GeTe3S (Cm)

The starting structure is that of As2Te3 (C2/m), with As replaced by equal parts of Ge and S in one ordered arrangement.

How was it computed?
We optimised the atoms and lattice with plane-wave rev-vdW-DF2 in Quantum ESPRESSO, keeping the symmetry.

Computing times, on virtual CPUs of a shared server
Method | k-points | One run
rev-vdW-DF2 (Quantum ESPRESSO) | 8×8×3 | 4.3 min on 8 CPUs
One run is the wall time to compute the 10-atom cell from scratch, at fixed geometry with those k-points, plus any analysis of its bands, orbitals and charges, which differs between methods.

The density of states is a broadened average over interpolated bands, and can be 20% or more from the value at the Fermi level itself. The formation energy's elemental references include the S8 molecule. The k-mesh alone can make changes of about 3% in the density of states, so its trend here is hardly resolved.

Where are the atoms?
The crystal is monoclinic (Cm). Its primitive cell in JSON:
{"lattice_angstrom": [[6.2131, -2.0086, -1.2722], [6.2131, 2.0086, -1.2722], [-2.2238, 0.0, 12.1051]], "species": ["S", "S", "Ge", "Ge", "Te", "Te", "Te", "Te", "Te", "Te"], "fractional": [[0.4696, 0.4696, 0.5024], [0.2249, 0.2249, 0.2168], [0.6301, 0.6301, 0.4411], [0.7465, 0.7465, 0.8575], [0.9145, 0.9145, 0.7575], [0.0391, 0.0391, 0.2647], [0.2244, 0.2244, 0.6402], [0.8473, 0.8473, 0.3621], [0.5517, 0.5517, 0.9391], [0.352, 0.352, 0.0185]]}

What does the calculation predict?
Property | rev-vdW-DF2
Formation energy (eV/atom) | −0.010
Volume per atom (Å³) | 29.08
Density of states at E_F (states/eV per atom) | 0.29

It has no band gap in rev-vdW-DF2, and the states at the Fermi level are mainly Te p.